Relaxed structures: Sc5InN6

In Sc5InN6, every In atom was replaced by Al, Ga or Y. Each began in the structure of Sc5InN6, and the atoms and the lattice relaxed within its symmetry.

Sc5AlN6 (C2/m), relaxed in r2SCAN (VASP):
{"group": "C2/m", "cell": {"a": 13.713, "b": 3.144, "c": 6.279, "beta": 103.23}, "sites": [["Al", "2a", 0, 0, 0], ["N", "4i", 0.0002, 0.5, 0.7643], ["N", "4i", 0.1616, 0, 0.0804], ["N", "4i", 0.1654, 0, 0.5834], ["Sc", "2c", 0, 0, 0.5], ["Sc", "4i", 0.1647, 0.5, 0.8353], ["Sc", "4i", 0.1647, 0.5, 0.3294]]}

Sc5GaN6 (C2/m), relaxed in r2SCAN (VASP):
{"group": "C2/m", "cell": {"a": 13.816, "b": 3.164, "c": 6.296, "beta": 103.17}, "sites": [["Ga", "2a", 0, 0, 0], ["N", "4i", 0.0001, 0.5, 0.7572], ["N", "4i", 0.1654, 0, 0.5827], ["N", "4i", 0.166, 0, 0.083], ["Sc", "2c", 0, 0, 0.5], ["Sc", "4i", 0.1652, 0.5, 0.8351], ["Sc", "4i", 0.1654, 0.5, 0.3302]]}

Sc5YN6 (C2/m), relaxed in r2SCAN (VASP):
{"group": "C2/m", "cell": {"a": 14.118, "b": 3.239, "c": 6.484, "beta": 103.26}, "sites": [["N", "4i", 0.0004, 0.5, 0.262], ["N", "4i", 0.1682, 0, 0.5835], ["N", "4i", 0.1713, 0, 0.0866], ["Sc", "2c", 0, 0, 0.5], ["Sc", "4i", 0.1686, 0.5, 0.3378], ["Sc", "4i", 0.1692, 0.5, 0.8312], ["Y", "2a", 0, 0, 0]]}

Sc5GaN6 (C2/m), held on the lattice of Sc5InN6, relaxed in r2SCAN (VASP):
{"group": "C2/m", "cell": {"a": 14.004, "b": 3.212, "c": 6.399, "beta": 103.22}, "sites": [["Ga", "2a", 0, 0, 0], ["N", "4i", 0.0001, 0.5, 0.7565], ["N", "4i", 0.1652, 0, 0.5826], ["N", "4i", 0.166, 0, 0.083], ["Sc", "2c", 0, 0, 0.5], ["Sc", "4i", 0.1649, 0.5, 0.8352], ["Sc", "4i", 0.1653, 0.5, 0.33]]}

Sc5GaN6 (C2/m), held on the lattice of Sc5InN6, relaxed in PBEsol (VASP):
{"group": "C2/m", "cell": {"a": 13.907, "b": 3.19, "c": 6.351, "beta": 103.21}, "sites": [["Ga", "2a", 0, 0, 0], ["N", "4i", 0.0001, 0.5, 0.7554], ["N", "4i", 0.1654, 0, 0.5825], ["N", "4i", 0.1668, 0, 0.0835], ["Sc", "2c", 0, 0, 0.5], ["Sc", "4i", 0.1654, 0.5, 0.835], ["Sc", "4i", 0.1655, 0.5, 0.3304]]}
